Relaxed structures: NaLiGeTeO6

In NaLiGeTeO6, one Ge atom in 4 was replaced by V, In or Sn. All runs used one cell of 40 atoms, in which the atoms and the lattice relaxed.

NaLiGeTeO6 (R3), relaxed in r2SCAN (VASP):
{"group": "R3", "cell": {"a": 5.066, "c": 15.388}, "sites": [["Ge", "3a", 0, 0, 0.6603], ["Li", "3a", 0, 0, 0.8779], ["Na", "3a", 0, 0, 0.1388], ["O", "9b", 0.0049, 0.6349, 0.928], ["O", "9b", 0.0575, 0.3446, 0.4011], ["Te", "3a", 0, 0, 0.3358]]}

V substituting for Ge in NaLiGeTeO6 (R3), 1 in 4, spin-polarized, relaxed in r2SCAN (VASP):
{"group": "R3", "cell": {"a": 10.174, "c": 15.326}, "sites": [["Ge", "9b", 0.0008, 0.5013, 0.3398], ["Li", "3a", 0, 0, 0.1238], ["Li", "9b", 0.0006, 0.4992, 0.1226], ["Na", "3a", 0, 0, 0.8609], ["Na", "9b", 0.0041, 0.5035, 0.8624], ["O", "9b", 0.0005, 0.182, 0.0721], ["O", "9b", 0.0023, 0.6848, 0.0715], ["O", "9b", 0.0163, 0.164, 0.7386], ["O", "9b", 0.0274, 0.8556, 0.5987], ["O", "9b", 0.0301, 0.3555, 0.599], ["O", "9b", 0.1443, 0.6728, 0.5983], ["O", "9b", 0.1647, 0.132, 0.2636], ["O", "9b", 0.1741, 0.0244, 0.4064], ["Te", "3a", 0, 0, 0.6638], ["Te", "9b", 0.0038, 0.5007, 0.6643], ["V", "3a", 0, 0, 0.3395]]}

V substituting for Ge in NaLiGeTeO6 (R3), 1 in 4, spin-polarized, relaxed in PBEsol (VASP):
{"group": "R3", "cell": {"a": 10.216, "c": 15.619}, "sites": [["Ge", "9b", 0.0013, 0.5018, 0.3399], ["Li", "3a", 0, 0, 0.1163], ["Li", "9b", 0.003, 0.5005, 0.1159], ["Na", "3a", 0, 0, 0.8614], ["Na", "9b", 0.0055, 0.5038, 0.8633], ["O", "9b", 0.0014, 0.6845, 0.0718], ["O", "9b", 0.0166, 0.1646, 0.7388], ["O", "9b", 0.0267, 0.8545, 0.6001], ["O", "9b", 0.03, 0.3544, 0.6006], ["O", "9b", 0.1449, 0.6733, 0.5998], ["O", "9b", 0.1508, 0.4837, 0.7393], ["O", "9b", 0.1628, 0.1293, 0.2649], ["O", "9b", 0.1712, 0.0255, 0.4065], ["Te", "3a", 0, 0, 0.6647], ["Te", "9b", 0.0039, 0.5006, 0.6653], ["V", "3a", 0, 0, 0.339]]}

In substituting for Ge in NaLiGeTeO6 (R3), 1 in 4, spin-polarized, relaxed in r2SCAN (VASP):
{"group": "R3", "cell": {"a": 10.288, "c": 15.393}, "sites": [["Ge", "9b", 0.0021, 0.5054, 0.339], ["In", "3a", 0, 0, 0.3487], ["Li", "3a", 0, 0, 0.1193], ["Li", "9b", 0.1684, 0.3412, 0.4538], ["Na", "3a", 0, 0, 0.8596], ["Na", "9b", 0.0083, 0.5026, 0.8644], ["O", "9b", 0.0042, 0.6877, 0.0703], ["O", "9b", 0.0207, 0.1641, 0.7381], ["O", "9b", 0.0238, 0.8538, 0.5989], ["O", "9b", 0.0356, 0.356, 0.5995], ["O", "9b", 0.1472, 0.6726, 0.5986], ["O", "9b", 0.159, 0.4877, 0.7371], ["O", "9b", 0.1617, 0.4713, 0.0775], ["O", "9b", 0.18, 0.1394, 0.2616], ["Te", "3a", 0, 0, 0.663], ["Te", "9b", 0.0097, 0.5004, 0.6646]]}

In substituting for Ge in NaLiGeTeO6 (R3), 1 in 4, spin-polarized, relaxed in PBEsol (VASP):
{"group": "R3", "cell": {"a": 10.326, "c": 15.843}, "sites": [["Ge", "9b", 0.002, 0.5045, 0.3394], ["In", "3a", 0, 0, 0.3461], ["Li", "3a", 0, 0, 0.1107], ["Li", "9b", 0.169, 0.3399, 0.4421], ["Na", "3a", 0, 0, 0.8609], ["Na", "9b", 0.0047, 0.5001, 0.8645], ["O", "9b", 0.0025, 0.6872, 0.0705], ["O", "9b", 0.021, 0.1646, 0.7385], ["O", "9b", 0.024, 0.8535, 0.6018], ["O", "9b", 0.0335, 0.3547, 0.6027], ["O", "9b", 0.1493, 0.6736, 0.6018], ["O", "9b", 0.1578, 0.4863, 0.7375], ["O", "9b", 0.1652, 0.4736, 0.0772], ["O", "9b", 0.1806, 0.1427, 0.2638], ["Te", "3a", 0, 0, 0.665], ["Te", "9b", 0.0092, 0.501, 0.6661]]}

Sn substituting for Ge in NaLiGeTeO6 (R3), 1 in 4, relaxed in r2SCAN (VASP):
{"group": "R3", "cell": {"a": 10.245, "c": 15.452}, "sites": [["Ge", "9b", 0.0012, 0.503, 0.3394], ["Li", "3a", 0, 0, 0.114], ["Li", "9b", 0.1683, 0.3403, 0.4542], ["Na", "3a", 0, 0, 0.8599], ["Na", "9b", 0.0046, 0.5016, 0.8623], ["O", "9b", 0.0033, 0.6869, 0.0709], ["O", "9b", 0.0192, 0.1641, 0.7383], ["O", "9b", 0.0258, 0.8549, 0.5994], ["O", "9b", 0.0318, 0.3558, 0.6], ["O", "9b", 0.1477, 0.6738, 0.5993], ["O", "9b", 0.1546, 0.4859, 0.7378], ["O", "9b", 0.1696, 0.4807, 0.076], ["O", "9b", 0.1747, 0.1411, 0.2638], ["Sn", "3a", 0, 0, 0.3445], ["Te", "3a", 0, 0, 0.6637], ["Te", "9b", 0.0083, 0.502, 0.6645]]}

Sn substituting for Ge in NaLiGeTeO6 (R3), 1 in 4, relaxed in PBEsol (VASP):
{"group": "R3", "cell": {"a": 10.288, "c": 15.826}, "sites": [["Ge", "9b", 0.0011, 0.5022, 0.3395], ["Li", "3a", 0, 0, 0.1074], ["Li", "9b", 0.1687, 0.339, 0.4445], ["Na", "3a", 0, 0, 0.8613], ["Na", "9b", 0.0026, 0.5001, 0.8633], ["O", "9b", 0.0019, 0.6865, 0.071], ["O", "9b", 0.0195, 0.1647, 0.7385], ["O", "9b", 0.0263, 0.8548, 0.6015], ["O", "9b", 0.0308, 0.3552, 0.6022], ["O", "9b", 0.1489, 0.6745, 0.6016], ["O", "9b", 0.1539, 0.4847, 0.7382], ["O", "9b", 0.1718, 0.482, 0.076], ["O", "9b", 0.1748, 0.1426, 0.2655], ["Sn", "3a", 0, 0, 0.3435], ["Te", "3a", 0, 0, 0.6651], ["Te", "9b", 0.0083, 0.5026, 0.6658]]}
